Relaxed structures: NiSi

Films of NiSi with (010) faces were cut to different thicknesses. Each has the bulk's composition, and bare surfaces. The in-plane lattice was held at the bulk's, and all atoms relaxed.

The (010) surface of NiSi (Pmmn), 4.9 Å film, relaxed in PBE (Quantum ESPRESSO):
6
Lattice="4.7186 0 0 0 3.0108 0 0 0 16.2713" pbc="T T F"
Si 0.728 1.505 6.538
Ni 3.11 1.505 6.64
Ni 1.614 0 8.136
Si 3.991 0 8.136
Ni 3.11 1.505 9.631
Si 0.728 1.505 9.733

The (010) surface of NiSi (Pmmn), 8.2 Å film, relaxed in PBE (Quantum ESPRESSO):
10
Lattice="4.7186 0 0 0 3.0108 0 0 0 19.5425" pbc="T T F"
Si 0.726 1.505 6.505
Ni 3.086 1.505 6.631
Si 3.988 0 8.093
Ni 1.609 0 8.157
Si 0.757 1.505 9.771
Ni 3.142 1.505 9.771
Ni 1.609 0 11.386
Si 3.988 0 11.449
Ni 3.086 1.505 12.911
Si 0.726 1.505 13.038

The (010) surface of NiSi (Pmmn), 11.4 Å film, relaxed in PBE (Quantum ESPRESSO):
14
Lattice="4.7186 0 0 0 3.0108 0 0 0 22.8138" pbc="T T F"
Si 0.721 1.505 6.472
Ni 3.077 1.505 6.619
Si 3.986 0 8.07
Ni 1.602 0 8.151
Si 0.753 1.505 9.765
Ni 3.128 1.505 9.763
Ni 1.631 0 11.407
Si 3.99 0 11.407
Si 0.753 1.505 13.049
Ni 3.128 1.505 13.05
Ni 1.602 0 14.663
Si 3.986 0 14.744
Ni 3.077 1.505 16.195
Si 0.721 1.505 16.342

The (010) surface of NiSi (Pmmn), 14.7 Å film, relaxed in PBE (Quantum ESPRESSO):
18
Lattice="4.7186 0 0 0 3.0108 0 0 0 26.085" pbc="T T F"
Si 0.718 1.505 6.475
Ni 3.077 1.505 6.62
Ni 1.602 0 8.149
Si 3.982 0 8.069
Si 0.75 1.505 9.754
Ni 3.122 1.505 9.775
Ni 1.625 0 11.415
Si 3.99 0 11.393
Si 0.746 1.505 13.043
Ni 3.116 1.505 13.043
Ni 1.625 0 14.67
Si 3.99 0 14.692
Si 0.75 1.505 16.331
Ni 3.122 1.505 16.311
Ni 1.602 0 17.936
Si 3.982 0 18.016
Ni 3.077 1.505 19.465
Si 0.718 1.505 19.61
